Relaxed structures: UReB3

In UReB3, one U atom in 6 was replaced by Y, Zr or La. All runs used one cell of 30 atoms, in which the atoms and the lattice relaxed.

UReB3 (P63/mmc), relaxed in LDA+SOC:
{"group": "P6_3/mmc", "cell": {"a": 5.014, "c": 5.035}, "sites": [["B", "6h", 0.2197, 0.4394, 0.25], ["Re", "2a", 0, 0, 0], ["U", "2d", "1/3", "2/3", 0.75]]}

Y substituting for U in UReB3 (P63/mmc), 1 in 6, relaxed in r2SCAN:
{"group": "R32", "cell": {"a": 8.79, "c": 15.266}, "sites": [["B", "9d", 0, 0.8862, 0], ["B", "9e", 0, 0.4473, 0.5], ["B", "18f", 0, 0.8862, 0.3315], ["B", "18f", 0.0024, 0.4472, 0.8333], ["Re", "18f", 0, 0.6677, 0.0835], ["U", "6c", 0, 0, 0.1654], ["U", "9d", 0, 0.3346, 0], ["Y", "3b", 0, 0, 0.5]]}

Y substituting for U in UReB3 (P63/mmc), 1 in 6, relaxed in PBEsol:
{"group": "R32", "cell": {"a": 8.747, "c": 15.15}, "sites": [["B", "9d", 0, 0.8858, 0], ["B", "9e", 0, 0.4475, 0.5], ["B", "18f", 0.0001, 0.8858, 0.6686], ["B", "18f", 0.0021, 0.4478, 0.8334], ["Re", "18f", 0.0002, 0.6677, 0.0835], ["U", "6c", 0, 0, 0.1656], ["U", "9d", 0, 0.3345, 0], ["Y", "3b", 0, 0, 0.5]]}

Y substituting for U in UReB3 (P63/mmc), 1 in 6, relaxed in LDA+SOC:
{"group": "R32", "cell": {"a": 8.698, "c": 15.089}, "sites": [["B", "9d", 0, 0.447, 0], ["B", "9e", 0, 0.8862, 0.5], ["B", "18f", 0.0001, 0.8862, 0.1685], ["B", "18f", 0.002, 0.4475, 0.3333], ["Re", "18f", 0.0002, 0.6676, 0.5835], ["U", "6c", 0, 0, 0.3343], ["U", "9e", 0, 0.3344, 0.5], ["Y", "3a", 0, 0, 0]]}

Zr substituting for U in UReB3 (P63/mmc), 1 in 6, relaxed in r2SCAN:
{"group": "R32", "cell": {"a": 8.752, "c": 15.235}, "sites": [["B", "9d", 0, 0.4446, 0], ["B", "9e", 0, 0.8863, 0.5], ["B", "18f", 0.0002, 0.8866, 0.1667], ["B", "18f", 0.0025, 0.4491, 0.6669], ["Re", "18f", 0.0002, 0.6677, 0.4164], ["U", "6c", 0, 0, 0.3339], ["U", "9e", 0, 0.3346, 0.5], ["Zr", "3a", 0, 0, 0]]}

Zr substituting for U in UReB3 (P63/mmc), 1 in 6, relaxed in PBEsol:
{"group": "R32", "cell": {"a": 8.712, "c": 15.119}, "sites": [["B", "9d", 0, 0.4451, 0], ["B", "9e", 0, 0.8858, 0.5], ["B", "18f", 0.0002, 0.8861, 0.1668], ["B", "18f", 0.0024, 0.4496, 0.6668], ["Re", "18f", 0.0001, 0.6676, 0.4164], ["U", "6c", 0, 0, 0.3338], ["U", "9e", 0, 0.3345, 0.5], ["Zr", "3a", 0, 0, 0]]}

Zr substituting for U in UReB3 (P63/mmc), 1 in 6, relaxed in LDA+SOC:
{"group": "R32", "cell": {"a": 8.664, "c": 15.057}, "sites": [["B", "9d", 0, 0.8862, 0], ["B", "9e", 0, 0.4447, 0.5], ["B", "18f", 0.0002, 0.8865, 0.6667], ["B", "18f", 0.0025, 0.4494, 0.1668], ["Re", "18f", 0.0002, 0.6676, 0.9164], ["U", "6c", 0, 0, 0.1664], ["U", "9d", 0, 0.3345, 0], ["Zr", "3b", 0, 0, 0.5]]}

La substituting for U in UReB3 (P63/mmc), 1 in 6, relaxed in r2SCAN:
{"group": "R32", "cell": {"a": 8.837, "c": 15.335}, "sites": [["B", "9d", 0, 0.4497, 0], ["B", "9e", 0, 0.8864, 0.5], ["B", "18f", 0.0003, 0.8862, 0.8289], ["B", "18f", 0.0073, 0.448, 0.3333], ["La", "3a", 0, 0, 0], ["Re", "18f", 0.0003, 0.6684, 0.4167], ["U", "6c", 0, 0, 0.3355], ["U", "9e", 0, 0.334, 0.5]]}

La substituting for U in UReB3 (P63/mmc), 1 in 6, relaxed in PBEsol:
{"group": "R32", "cell": {"a": 8.791, "c": 15.213}, "sites": [["B", "9d", 0, 0.8859, 0], ["B", "9e", 0, 0.4499, 0.5], ["B", "18f", 0.0002, 0.8856, 0.3291], ["B", "18f", 0.0068, 0.4486, 0.8335], ["La", "3b", 0, 0, 0.5], ["Re", "18f", 0.0001, 0.6682, 0.9166], ["U", "6c", 0, 0, 0.1647], ["U", "9d", 0, 0.3338, 0]]}

La substituting for U in UReB3 (P63/mmc), 1 in 6, relaxed in LDA+SOC:
{"group": "R32", "cell": {"a": 8.742, "c": 15.153}, "sites": [["B", "9d", 0, 0.4495, 0], ["B", "9e", 0, 0.8863, 0.5], ["B", "18f", 0.0002, 0.8861, 0.8291], ["B", "18f", 0.0068, 0.4483, 0.3334], ["La", "3a", 0, 0, 0], ["Re", "18f", 0.0002, 0.6681, 0.4167], ["U", "6c", 0, 0, 0.3351], ["U", "9e", 0, 0.3338, 0.5]]}

La substituting for U in UReB3 (P63/mmc), 1 in 6, relaxed in r2SCAN+SOC:
{"group": "R32", "cell": {"a": 8.838, "c": 15.348}, "sites": [["B", "9d", 0, 0.8864, 0], ["B", "9e", 0, 0.4496, 0.5], ["B", "18f", 0.0002, 0.8862, 0.329], ["B", "18f", 0.0072, 0.4479, 0.8333], ["La", "3b", 0, 0, 0.5], ["Re", "18f", 0.0005, 0.6685, 0.9167], ["U", "6c", 0, 0, 0.1647], ["U", "9d", 0, 0.3341, 0]]}
